Relaxed structures: Mg15Si

One point defect at a time was put into Mg15Si: Mg vacancy (site 2 of 5); Si interstitial; N interstitial. The perfect cell has 48 atoms. Its lattice was held, and the atoms relaxed.

A neutral Mg vacancy (site 2 of 5) in Mg15Si (P-6m2), 48-atom cell, relaxed in r2SCAN:
{"group": "P31m", "cell": {"a": 10.878, "c": 10.196}, "sites": [["Mg", "1a", 0, 0, 0.2453], ["Mg", "2b", "1/3", "2/3", 0.2485], ["Mg", "2b", "1/3", "2/3", 0.752], ["Mg", "3c", 0, 0.3327, 0.9999], ["Mg", "3c", 0, 0.4967, 0.7393], ["Mg", "3c", 0, 0.4969, 0.2603], ["Mg", "3c", 0, 0.8341, 0.9953], ["Mg", "3c", 0, 0.8381, 0.5009], ["Mg", "6d", 0.1637, 0.3299, 0.7441], ["Mg", "6d", 0.1644, 0.6659, 0.9999], ["Mg", "6d", 0.1654, 0.3323, 0.2561], ["Mg", "6d", 0.1713, 0.6728, 0.5004], ["Si", "3c", 0, 0.323, 0.5038]]}

A neutral Mg vacancy (site 2 of 5) in Mg15Si (P-6m2), 48-atom cell, relaxed in PBEsol:
{"group": "P31m", "cell": {"a": 10.869, "c": 10.174}, "sites": [["Mg", "1a", 0, 0, 0.2451], ["Mg", "2b", "1/3", "2/3", 0.2487], ["Mg", "2b", "1/3", "2/3", 0.7518], ["Mg", "3c", 0, 0.3327, 0.0002], ["Mg", "3c", 0, 0.4966, 0.7396], ["Mg", "3c", 0, 0.4967, 0.2602], ["Mg", "3c", 0, 0.8344, 0.9946], ["Mg", "3c", 0, 0.8385, 0.5015], ["Mg", "6d", 0.1632, 0.3295, 0.7434], ["Mg", "6d", 0.1645, 0.6661, 0.9999], ["Mg", "6d", 0.1652, 0.3323, 0.2569], ["Mg", "6d", 0.1706, 0.6714, 0.5004], ["Si", "3c", 0, 0.3241, 0.5034]]}

A neutral Si interstitial in Mg15Si (P-6m2), 48-atom cell, relaxed in r2SCAN:
{"group": "C2", "cell": {"a": 18.842, "b": 10.878, "c": 10.196, "beta": 90.0}, "sites": [["Mg", "2a", 0, 0.3342, 0], ["Mg", "2a", 0, 0.8362, 0], ["Mg", "2b", 0, 0.8283, 0.5], ["Mg", "4c", 0.0016, "2/3", 0.7517], ["Mg", "4c", 0.0018, 0.1603, 0.7531], ["Mg", "4c", 0.0758, 0.4101, 0.276], ["Mg", "4c", 0.0825, 0.9143, 0.2562], ["Mg", "4c", 0.0836, 0.5852, 0.0132], ["Mg", "4c", 0.084, 0.082, 0.9986], ["Mg", "4c", 0.085, 0.579, 0.5119], ["Mg", "4c", 0.0854, 0.915, 0.7439], ["Mg", "4c", 0.0863, 0.08, 0.499], ["Mg", "4c", 0.0935, 0.4328, 0.773], ["Mg", "4c", 0.1643, 0.1676, 0.2473], ["Mg", "4c", 0.1659, 0.6686, 0.2655], ["Mg", "4c", 0.1659, 0.1732, 0.752], ["Mg", "4c", 0.1662, 0.8336, 0.0013], ["Mg", "4c", 0.1669, 0.3346, 0.0092], ["Mg", "4c", 0.1713, 0.6773, 0.7429], ["Mg", "4c", 0.1856, 0.3272, 0.4985], ["Mg", "4c", 0.2446, 0.9182, 0.2505], ["Mg", "4c", 0.2478, 0.0767, 0.4983], ["Mg", "4c", 0.2482, 0.5849, 0.0003], ["Mg", "4c", 0.2495, 0.9231, 0.7495], ["Si", "4c", 0.05, 0.3203, 0.5648], ["Si", "4c", 0.1615, 0.8366, 0.5009]]}

A neutral Si interstitial in Mg15Si (P-6m2), 48-atom cell, relaxed in PBEsol:
{"group": "C2", "cell": {"a": 18.826, "b": 10.869, "c": 10.174, "beta": 90.0}, "sites": [["Mg", "2a", 0, 0.3344, 0], ["Mg", "2a", 0, 0.8361, 0], ["Mg", "2b", 0, 0.8279, 0.5], ["Mg", "4c", 0.0016, 0.1606, 0.7522], ["Mg", "4c", 0.0016, 0.6664, 0.7516], ["Mg", "4c", 0.0758, 0.4098, 0.2768], ["Mg", "4c", 0.0825, 0.9141, 0.256], ["Mg", "4c", 0.0837, 0.5854, 0.0136], ["Mg", "4c", 0.0839, 0.0823, 0.9984], ["Mg", "4c", 0.0849, 0.5791, 0.5114], ["Mg", "4c", 0.0854, 0.9152, 0.7438], ["Mg", "4c", 0.0861, 0.0794, 0.4985], ["Mg", "4c", 0.0935, 0.433, 0.7735], ["Mg", "4c", 0.1643, 0.1675, 0.2473], ["Mg", "4c", 0.1657, 0.1738, 0.7513], ["Mg", "4c", 0.1659, 0.6687, 0.2655], ["Mg", "4c", 0.166, 0.8336, 0.0013], ["Mg", "4c", 0.1671, 0.3346, 0.0092], ["Mg", "4c", 0.1713, 0.6776, 0.7422], ["Mg", "4c", 0.1868, 0.3267, 0.4973], ["Mg", "4c", 0.2446, 0.9179, 0.2506], ["Mg", "4c", 0.2477, 0.0762, 0.4987], ["Mg", "4c", 0.2484, 0.5853, 0.0002], ["Mg", "4c", 0.2493, 0.9234, 0.7502], ["Si", "4c", 0.0509, 0.3204, 0.5633], ["Si", "4c", 0.1609, 0.8363, 0.5006]]}

A neutral N interstitial in Mg15Si (P-6m2), 48-atom cell, relaxed in r2SCAN:
49
Lattice="0 0 10.1961 -9.4209 5.4391 0 -9.4209 -5.4391 0" pbc="T T T"
Mg -6.248 0.078 0.016
Mg -7.764 2.681 0.04
Mg -4.733 2.681 0.04
N -6.248 1.796 1.275
Mg -9.358 -1.779 2.497
Mg -3.138 -1.779 2.497
Mg -7.741 0.956 2.54
Mg -4.755 0.956 2.54
Mg -6.248 3.58 2.459
Mg -10.976 -4.498 2.599
Mg -6.248 -1.84 2.637
Mg -12.479 -1.731 2.639
Mg -17.264 0.885 2.597
Mg -14.074 0.885 2.597
Mg -10.942 0.941 2.599
Mg -9.438 3.708 2.639
Si -6.248 0.058 5.042
Si -9.398 -5.405 5.074
Mg -14.114 -2.674 5.072
Mg -10.926 -2.673 5.082
Mg -7.839 -2.707 5.081
Mg -15.669 -0.025 5.064
Si -12.519 0.034 5.074
Mg -9.328 0.003 5.052
Mg -3.169 0.003 5.052
Mg -14.078 2.732 5.081
Mg -10.991 2.766 5.082
Mg -7.803 2.765 5.072
Mg -10.931 -4.545 7.509
Mg -7.834 -4.519 7.538
Mg -6.248 -1.755 7.546
Mg -14.083 0.92 7.538
Mg -10.986 0.894 7.509
Mg -7.8 0.916 7.544
Mg -4.696 0.916 7.544
Mg -12.547 -1.792 7.561
Mg -9.395 -1.804 7.636
Mg -12.522 3.635 7.636
Mg -9.371 3.647 7.561
Mg -15.669 -1.787 7.665
Mg -9.455 -0.005 10.135
Mg -3.041 -0.005 10.135
Mg -11.002 -2.739 10.175
Mg -7.803 -2.668 10.174
Mg -4.693 -2.668 10.174
Mg -18.769 -0.004 10.174
Mg -12.569 -0.004 10.174
Mg -15.669 0.1 10.151
Mg -10.915 2.7 10.175

A neutral N interstitial in Mg15Si (P-6m2), 48-atom cell, relaxed in PBEsol:
49
Lattice="0 0 10.1742 -9.4132 5.4347 0 -9.4132 -5.4347 0" pbc="T T T"
Mg -6.243 0.071 0.008
Mg -7.763 2.682 0.031
Mg -4.723 2.682 0.031
N -6.243 1.795 1.27
Mg -9.351 -1.778 2.495
Mg -3.135 -1.778 2.495
Mg -7.736 0.951 2.545
Mg -4.75 0.951 2.545
Mg -6.243 3.583 2.462
Mg -10.963 -4.497 2.595
Mg -6.243 -1.831 2.63
Mg -12.473 -1.731 2.634
Mg -17.25 0.886 2.595
Mg -14.062 0.886 2.595
Mg -10.936 0.938 2.595
Mg -9.426 3.703 2.634
Mg -9.326 0.002 5.044
Mg -3.16 0.002 5.044
Si -6.243 0.051 5.032
Si -9.396 -5.399 5.062
Mg -14.103 -2.674 5.06
Mg -10.915 -2.672 5.07
Mg -7.831 -2.702 5.068
Mg -15.656 -0.024 5.055
Si -12.504 0.036 5.062
Mg -14.069 2.733 5.068
Mg -10.984 2.762 5.07
Mg -7.796 2.761 5.06
Mg -10.923 -4.542 7.494
Mg -7.83 -4.515 7.519
Mg -12.536 -1.787 7.537
Mg -6.243 -1.753 7.528
Mg -14.069 0.92 7.519
Mg -10.977 0.892 7.494
Mg -7.791 0.913 7.525
Mg -4.695 0.913 7.525
Mg -9.363 3.648 7.537
Mg -15.656 -1.785 7.646
Mg -9.387 -1.801 7.619
Mg -12.512 3.633 7.619
Mg -9.441 -0.002 10.116
Mg -3.045 -0.002 10.116
Mg -15.656 0.095 10.131
Mg -10.992 -2.735 10.155
Mg -7.797 -2.667 10.153
Mg -4.689 -2.667 10.153
Mg -18.757 -0.002 10.153
Mg -12.556 -0.002 10.153
Mg -10.908 2.7 10.155
